BaScGeF (P4/nmm)

BaScGeF was derived from BaAlGeF (P4/nmm) by replacing Al by Sc.

How was it computed?
We optimised the atoms and lattice with plane-wave r2SCAN in VASP, keeping the symmetry. We then ran the hybrid HSE06 (VASP) on the result. For comparison we relaxed it with PBEsol (Quantum ESPRESSO) and the machine-learned potential PET-MAD-S 1.6.

Computing times, on virtual CPUs of a shared Intel Xeon server
Method | k-points | One run
r2SCAN (VASP) | 9×9×4 | not given
r2SCAN (GPAW) | 9×9×4 | 8.8 min on 8 CPUs
PBEsol (Quantum ESPRESSO) | 9×9×4 | not given
SCAN (VASP) | 9×9×4 | not given
HSE06 (VASP) | 8×8×4 | not given
r2SCAN0 (VASP) | 5×5×2 | not given
PET-MAD-S 1.6 | n/a | under 1 s on 1 CPU
One run is the wall time to compute the 8-atom cell from scratch, at fixed geometry with those k-points, plus any analysis of its bands, orbitals and charges, which differs between methods. HSE06 (VASP) takes its exact exchange from every second k-point along each axis.

Where are the atoms?
The crystal is tetragonal (P4/nmm). Its primitive cell in extended XYZ format, in Å:
8
Lattice="4.67 0 0 0 4.67 0 0 0 9.2819" pbc="T T T"
F 0 0 4.641
F 2.335 2.335 4.641
Sc 0 0 0
Sc 2.335 2.335 0
Ge 2.335 0 7.884
Ge 0 2.335 1.398
Ba 2.335 0 3.316
Ba 0 2.335 5.966

Ba has 4 F at 2.68 Å.

What is known of its stability?
At 0 K, PET-MAD-S 1.6 finds no imaginary vibration in a supercell of 32 atoms.

What does the calculation predict?
Property | Method and value
Band gap (eV) | r2SCAN gives 0.93, HSE06 gives 1.42, PBEsol gives 0.56
Formation energy (eV/atom) | r2SCAN gives −2.066, PBEsol gives −1.868, PET-MAD-S 1.6 gives −2.094
Volume per atom (Å³) | r2SCAN gives 25.30, PBEsol gives 24.53, PET-MAD-S 1.6 gives 25.62
Bulk modulus (GPa) | PET-MAD-S 1.6 gives 46
Harmonic-mean electron mass (m_e) | r2SCAN gives 2.392, PBEsol gives 2.306

In r2SCAN the conduction edge is mainly Sc d. r2SCAN0 typically makes a semiconductor's gap 0.7 eV too wide. The hybrid r2SCAN0 in the program VASP disagrees on the band gap, giving 2.23 eV.